Relaxed structures: Pd3B

In Pd3B, a fraction x of the B atoms was replaced by C. Every composition used one cell of 8 atoms with 2 of these sites, and the atoms and the lattice relaxed.

Pd3B (P6322), relaxed in r2SCAN (VASP):
{"group": "P6_322", "cell": {"a": 5.041, "c": 4.844}, "sites": [["B", "2c", "1/3", "2/3", 0.25], ["Pd", "6g", 0, 0.3224, 0]]}

Pd3B (P6322), relaxed in PBEsol (VASP):
{"group": "P6_322", "cell": {"a": 4.996, "c": 4.805}, "sites": [["B", "2c", "1/3", "2/3", 0.25], ["Pd", "6g", 0, 0.3212, 0]]}

Pd3B (P6322), relaxed in TM (VASP):
{"group": "P6_322", "cell": {"a": 5.008, "c": 4.809}, "sites": [["B", "2c", "1/3", "2/3", 0.25], ["Pd", "6g", 0, 0.3221, 0]]}

Pd6BC (P312), relaxed in PBEsol (VASP):
{"group": "P312", "cell": {"a": 5.003, "c": 4.75}, "sites": [["B", "1f", "2/3", "1/3", 0.5], ["C", "1c", "1/3", "2/3", 0], ["Pd", "6l", 0.0054, 0.3274, 0.7513]]}

Pd6BC (P312), relaxed in TM (VASP):
{"group": "P312", "cell": {"a": 5.014, "c": 4.759}, "sites": [["B", "1f", "2/3", "1/3", 0.5], ["C", "1c", "1/3", "2/3", 0], ["Pd", "6l", 0.0051, 0.3279, 0.7512]]}

Pd3C (P6322), relaxed in r2SCAN (VASP):
{"group": "P6_322", "cell": {"a": 5.04, "c": 4.781}, "sites": [["C", "2c", "1/3", "2/3", 0.25], ["Pd", "6g", 0, 0.3304, 0]]}

Pd3C (P6322), relaxed in PBEsol (VASP):
{"group": "P6_322", "cell": {"a": 4.987, "c": 4.742}, "sites": [["C", "2c", "1/3", "2/3", 0.25], ["Pd", "6g", 0, 0.3294, 0]]}

Pd3C (P6322), relaxed in TM (VASP):
{"group": "P6_322", "cell": {"a": 4.999, "c": 4.751}, "sites": [["C", "2c", "1/3", "2/3", 0.25], ["Pd", "6g", 0, 0.3299, 0]]}
